AgBiS (P1)

AgBiS was built from CuBiS (P1) by replacing Cu by Ag.

How was it computed?
Our DFT code relaxed the cell in r2SCAN, with our DFT code's soft PAW datasets, plane waves to 500 eV, Gaussian smearing of 0.1 eV. A copy was also relaxed with PBEsol (our DFT code), the machine-learned potential PET-OMat-S and r2SCAN+D3(BJ)-ATM (our DFT code).

Computing times, on virtual CPUs of a shared AMD EPYC server
Method | k-points | One run
r2SCAN (our DFT code) | 10×7×6 | 3.6 min on 1 CPU
r2SCAN (VASP) | 10×7×6 | not given
PBEsol (our DFT code) | 10×7×6 | 2.9 min on 1 CPU
TM (VASP) | 10×7×6 | not given
r2SCAN+D3(BJ)-ATM (our DFT code) | 10×7×6 | 1.9 min on 1 CPU
HSE06 (our DFT code) | 10×7×6 | 2.5 min on 8 CPUs
PET-OMat-S | n/a | under 1 s on 1 CPU
One run is the wall time to compute the 6-atom cell from scratch, at fixed geometry with those k-points, plus any analysis of its bands, orbitals and charges, which differs between methods.

The cell's proportions changed by 25% as it relaxed. The formation energy's elemental references include the S8 molecule.

Where are the atoms?
The crystal is triclinic (P1). Its primitive cell in extended XYZ format, in Å:
6
Lattice="4.3972 -0.3456 -0.1742 0.4826 5.8172 0.1341 -0.3332 1.3671 6.2239" pbc="T T T"
S 1.662 4.726 3.34
S 4.484 2.148 0.492
Ag 2.457 2.985 1.601
Ag 3.837 3.817 4.186
Bi 4.664 5.374 0.119
Bi 1.565 1.34 4.128

Ag has 3 S at 2.46 to 2.59 Å.

What is known of its stability?
At 0 K, PBEsol finds no imaginary vibration at the zone centre.

What does the calculation predict?
Property | Method and value
Formation energy (eV/atom) | r2SCAN gives −0.096, PBEsol gives −0.055, PET-OMat-S gives −0.041, r2SCAN+D3(BJ)-ATM gives −0.115
Volume per atom (Å³) | r2SCAN gives 26.50, PBEsol gives 24.82, PET-OMat-S gives 27.94, r2SCAN+D3(BJ)-ATM gives 25.76
Bulk modulus (GPa) | PBEsol gives 47, PET-OMat-S gives 17
Shear modulus (GPa) | PBEsol gives 11, PET-OMat-S gives 6
Debye temperature from elasticity (K) | PBEsol gives 137, PET-OMat-S gives 101
Highest TO phonon at Γ (cm⁻¹) | PBEsol gives 261, PET-OMat-S gives 265

It has no band gap in r2SCAN.